KAgV3O7 (Fmmm)

The starting structure is that of NaLiTi3O7 (Fmmm), with Ti replaced by V, Li replaced by Ag, and Na replaced by K.

Method
VASP relaxed the atoms and the lattice in PBE+U, with PBE PAW potentials (O, K_sv, V_pv, Ag), a 520 eV cutoff, Gaussian smearing of 0.05 eV, U = 3.25 eV on V d and 4×4×4 k-points along the computed cell's own vectors. r2SCAN was run once at that geometry, with no U, from the same starting spins. The spins are collinear and spin–orbit coupling is left out, so no moment has an orbital part. An atom's moment is the part within a sphere round it, so the atoms' moments needn't add up to the cell's. In a test, such moments on V to Ni lay typically 0.2 to 0.4 μB from measured ordered moments. In a test, a search of spin orders like the one below ended with antiparallel spins for three in four known antiferromagnets, and with parallel ones for seven in eight ferromagnets.

Computing times, on virtual CPUs of a shared server
Method | k-points | Work | Runs | Total CPU time
PBE+U (VASP) | 4×4×4 | 1 cell of 24 atoms, relaxed | 5 | 3.5 h
r2SCAN (VASP) | 4×4×4 | 1 cell of 24 atoms, fixed geometry | 1 | 68 min
A total includes any relaxation, mostly from another method's geometry, and further runs for band edges, spin states, other properties or references, whose cells and meshes can differ.

The PBE+U formation energy is against the pure elements, each relaxed by the same method but with no U on V. It includes the fitted corrections of Wang et al. (2021) that the Materials Project uses: −0.687 eV for each O and −1.700 eV for each V. In a test on known compounds, such values lay typically 0.05 eV per atom from measured enthalpies, and over 0.18 in one case of ten. It doesn't show whether the crystal is stable against other compounds.

Structure
The crystal is orthorhombic (Fmmm). Its 24-atom cell in fractional coordinates:
a, b, c = 6.159, 6.718, 8.696 Å; α, β, γ = 80.66°, 110.74°, 117.29°
O 0.0867 0.7131 0.4602
O 0.3736 0.2869 0.4602
O 0.9133 0.2869 0.5398
O 0.6264 0.7131 0.5398
O 0.3664 0.5 0.7329
O 0.8664 0.5 0.7329
O 0.6336 0.5 0.2671
O 0.1336 0.5 0.2671
O 0.0928 0 0.7876
O 0.6949 0 0.7876
O 0.9072 0 0.2124
O 0.3051 0 0.2124
O 0.1576 0.3152 0
O 0.8424 0.6848 0
K 0.3703 0.7406 0
K 0.6297 0.2594 0
V 0.25 0.5 0.5
V 0.75 0.5 0.5
V 0.0133 0.2488 0.7779
V 0.7645 0.7512 0.7779
V 0.9867 0.7512 0.2221
V 0.2355 0.2488 0.2221
Ag 0.3192 0 0.6385
Ag 0.6808 0 0.3615

Spin moments in μB, in the same order of atoms:
PBE+U: −0.03 −0.03 −0.03 −0.03 −0.05 −0.05 −0.05 −0.05 −0.03 −0.03 −0.03 −0.03 −0.07 −0.07 0.00 0.00 1.10 1.10 1.06 1.06 1.06 1.06 −0.02 −0.02
r2SCAN: −0.03 −0.03 −0.03 −0.03 −0.08 −0.08 −0.08 −0.08 −0.08 −0.08 −0.08 −0.08 −0.12 −0.12 0.00 0.00 1.12 1.12 1.13 1.13 1.13 1.13 −0.06 −0.06

Results
Property | Method and value
Net spin moment of the 24-atom cell | PBE+U gives 6.00 μB, r2SCAN gives 5.99 μB
Formation energy | PBE+U gives −2.150 eV/atom
Volume | PBE+U gives 12.46 Å³ per atom

In PBE+U the state given has parallel spins, and a gap at the computed k-points. Its spins started with sizes of 3 μB on V. The crystal was first relaxed from a start with parallel spins, and two other patterns of signs were then tried at that geometry. The first state is the one given. The nearest other had antiparallel spins that don't cancel, with a net moment of 4.00 μB for this cell, and lay 6 meV per atom of V above it. So small a difference leaves the true order open. The relaxation kept the symmetry of the atoms and their starting spins. Any distortions of under 0.02 Å were then averaged out.